Relaxed structures: Mg2ScPd2

In Mg2ScPd2, one Mg atom in 12 was replaced by Cu, Zn or Ag. All runs used one cell of 30 atoms, in which the atoms and the lattice relaxed.

Mg2ScPd2 (P-3m1), relaxed in HSE06:
{"group": "P-3m1", "cell": {"a": 4.538, "c": 5.506}, "sites": [["Mg", "2d", "1/3", "2/3", 0.3594], ["Pd", "2d", "1/3", "2/3", 0.8578], ["Sc", "1a", 0, 0, 0]]}

Cu substituting for Mg in Mg2ScPd2 (P-3m1), 1 in 12, relaxed in r2SCAN:
{"group": "P31m", "cell": {"a": 7.81, "c": 10.904}, "sites": [["Cu", "1a", 0, 0, 0.1712], ["Mg", "1a", 0, 0, 0.6765], ["Mg", "2b", "1/3", "2/3", 0.1822], ["Mg", "2b", "1/3", "2/3", 0.6795], ["Mg", "3c", 0, 0.3131, 0.3141], ["Mg", "3c", 0, 0.3367, 0.8217], ["Pd", "1a", 0, 0, 0.422], ["Pd", "1a", 0, 0, 0.9255], ["Pd", "2b", "1/3", "2/3", 0.426], ["Pd", "2b", "1/3", "2/3", 0.931], ["Pd", "3c", 0, 0.3318, 0.5705], ["Pd", "3c", 0, 0.3402, 0.0721], ["Sc", "3c", 0, 0.6627, 0.499], ["Sc", "3c", 0, 0.6767, 0.0116]]}

Cu substituting for Mg in Mg2ScPd2 (P-3m1), 1 in 12, relaxed in PBEsol:
{"group": "P31m", "cell": {"a": 7.764, "c": 10.849}, "sites": [["Cu", "1a", 0, 0, 0.1713], ["Mg", "1a", 0, 0, 0.6768], ["Mg", "2b", "1/3", "2/3", 0.1824], ["Mg", "2b", "1/3", "2/3", 0.6794], ["Mg", "3c", 0, 0.3127, 0.3139], ["Mg", "3c", 0, 0.3365, 0.8216], ["Pd", "1a", 0, 0, 0.4234], ["Pd", "1a", 0, 0, 0.927], ["Pd", "2b", "1/3", "2/3", 0.4271], ["Pd", "2b", "1/3", "2/3", 0.9321], ["Pd", "3c", 0, 0.332, 0.5692], ["Pd", "3c", 0, 0.3394, 0.0711], ["Sc", "3c", 0, 0.663, 0.4988], ["Sc", "3c", 0, 0.6764, 0.0119]]}

Cu substituting for Mg in Mg2ScPd2 (P-3m1), 1 in 12, relaxed in HSE06:
{"group": "P31m", "cell": {"a": 7.838, "c": 10.938}, "sites": [["Cu", "1a", 0, 0, 0.172], ["Mg", "1a", 0, 0, 0.6774], ["Mg", "2b", "1/3", "2/3", 0.1826], ["Mg", "2b", "1/3", "2/3", 0.6796], ["Mg", "3c", 0, 0.3118, 0.3138], ["Mg", "3c", 0, 0.3375, 0.8212], ["Pd", "1a", 0, 0, 0.4263], ["Pd", "1a", 0, 0, 0.9254], ["Pd", "2b", "1/3", "2/3", 0.427], ["Pd", "2b", "1/3", "2/3", 0.9319], ["Pd", "3c", 0, 0.3316, 0.5695], ["Pd", "3c", 0, 0.3414, 0.0708], ["Sc", "3c", 0, 0.6621, 0.4991], ["Sc", "3c", 0, 0.677, 0.0112]]}

Zn substituting for Mg in Mg2ScPd2 (P-3m1), 1 in 12, relaxed in r2SCAN:
{"group": "P31m", "cell": {"a": 7.818, "c": 10.924}, "sites": [["Mg", "1a", 0, 0, 0.678], ["Mg", "2b", "1/3", "2/3", 0.181], ["Mg", "2b", "1/3", "2/3", 0.6794], ["Mg", "3c", 0, 0.3218, 0.317], ["Mg", "3c", 0, 0.3342, 0.8213], ["Pd", "1a", 0, 0, 0.4212], ["Pd", "1a", 0, 0, 0.929], ["Pd", "2b", "1/3", "2/3", 0.4264], ["Pd", "2b", "1/3", "2/3", 0.9296], ["Pd", "3c", 0, 0.3322, 0.5709], ["Pd", "3c", 0, 0.3346, 0.0727], ["Sc", "3c", 0, 0.6646, 0.4996], ["Sc", "3c", 0, 0.6706, 0.0064], ["Zn", "1a", 0, 0, 0.1752]]}

Zn substituting for Mg in Mg2ScPd2 (P-3m1), 1 in 12, relaxed in PBEsol:
{"group": "P31m", "cell": {"a": 7.773, "c": 10.868}, "sites": [["Mg", "1a", 0, 0, 0.678], ["Mg", "2b", "1/3", "2/3", 0.1811], ["Mg", "2b", "1/3", "2/3", 0.6795], ["Mg", "3c", 0, 0.3217, 0.3169], ["Mg", "3c", 0, 0.3339, 0.8212], ["Pd", "1a", 0, 0, 0.4222], ["Pd", "1a", 0, 0, 0.9302], ["Pd", "2b", "1/3", "2/3", 0.4276], ["Pd", "2b", "1/3", "2/3", 0.9308], ["Pd", "3c", 0, 0.3324, 0.5697], ["Pd", "3c", 0, 0.334, 0.0717], ["Sc", "3c", 0, 0.6649, 0.4994], ["Sc", "3c", 0, 0.6702, 0.0066], ["Zn", "1a", 0, 0, 0.175]]}

Zn substituting for Mg in Mg2ScPd2 (P-3m1), 1 in 12, relaxed in HSE06:
{"group": "P31m", "cell": {"a": 7.845, "c": 10.958}, "sites": [["Mg", "1a", 0, 0, 0.6786], ["Mg", "2b", "1/3", "2/3", 0.1814], ["Mg", "2b", "1/3", "2/3", 0.6797], ["Mg", "3c", 0, 0.322, 0.3169], ["Mg", "3c", 0, 0.3344, 0.8208], ["Pd", "1a", 0, 0, 0.4237], ["Pd", "1a", 0, 0, 0.9294], ["Pd", "2b", "1/3", "2/3", 0.4276], ["Pd", "2b", "1/3", "2/3", 0.9307], ["Pd", "3c", 0, 0.3323, 0.5699], ["Pd", "3c", 0, 0.3351, 0.0714], ["Sc", "3c", 0, 0.6646, 0.4996], ["Sc", "3c", 0, 0.6708, 0.0059], ["Zn", "1a", 0, 0, 0.1758]]}

Ag substituting for Mg in Mg2ScPd2 (P-3m1), 1 in 12, relaxed in r2SCAN:
{"group": "P31m", "cell": {"a": 7.815, "c": 10.99}, "sites": [["Ag", "1a", 0, 0, 0.1772], ["Mg", "1a", 0, 0, 0.6778], ["Mg", "2b", "1/3", "2/3", 0.1811], ["Mg", "2b", "1/3", "2/3", 0.6792], ["Mg", "3c", 0, 0.3185, 0.3164], ["Mg", "3c", 0, 0.3381, 0.8211], ["Pd", "1a", 0, 0, 0.4312], ["Pd", "1a", 0, 0, 0.9204], ["Pd", "2b", "1/3", "2/3", 0.4258], ["Pd", "2b", "1/3", "2/3", 0.9297], ["Pd", "3c", 0, 0.3325, 0.5714], ["Pd", "3c", 0, 0.3452, 0.0709], ["Sc", "3c", 0, 0.6623, 0.5], ["Sc", "3c", 0, 0.6769, 0.0075]]}

Ag substituting for Mg in Mg2ScPd2 (P-3m1), 1 in 12, relaxed in PBEsol:
{"group": "P31m", "cell": {"a": 7.77, "c": 10.928}, "sites": [["Ag", "1a", 0, 0, 0.177], ["Mg", "1a", 0, 0, 0.6779], ["Mg", "2b", "1/3", "2/3", 0.1813], ["Mg", "2b", "1/3", "2/3", 0.6791], ["Mg", "3c", 0, 0.3173, 0.316], ["Mg", "3c", 0, 0.3381, 0.821], ["Pd", "1a", 0, 0, 0.4318], ["Pd", "1a", 0, 0, 0.9218], ["Pd", "2b", "1/3", "2/3", 0.427], ["Pd", "2b", "1/3", "2/3", 0.9311], ["Pd", "3c", 0, 0.3326, 0.57], ["Pd", "3c", 0, 0.3444, 0.0699], ["Sc", "3c", 0, 0.6626, 0.4998], ["Sc", "3c", 0, 0.6772, 0.0081]]}

Ag substituting for Mg in Mg2ScPd2 (P-3m1), 1 in 12, relaxed in HSE06:
{"group": "P31m", "cell": {"a": 7.843, "c": 11.016}, "sites": [["Ag", "1a", 0, 0, 0.1781], ["Mg", "1a", 0, 0, 0.6786], ["Mg", "2b", "1/3", "2/3", 0.1814], ["Mg", "2b", "1/3", "2/3", 0.6792], ["Mg", "3c", 0, 0.3177, 0.3161], ["Mg", "3c", 0, 0.3387, 0.8207], ["Pd", "1a", 0, 0, 0.4339], ["Pd", "1a", 0, 0, 0.9209], ["Pd", "2b", "1/3", "2/3", 0.4269], ["Pd", "2b", "1/3", "2/3", 0.9308], ["Pd", "3c", 0, 0.3326, 0.5703], ["Pd", "3c", 0, 0.3454, 0.0697], ["Sc", "3c", 0, 0.6623, 0.4999], ["Sc", "3c", 0, 0.6773, 0.0073]]}
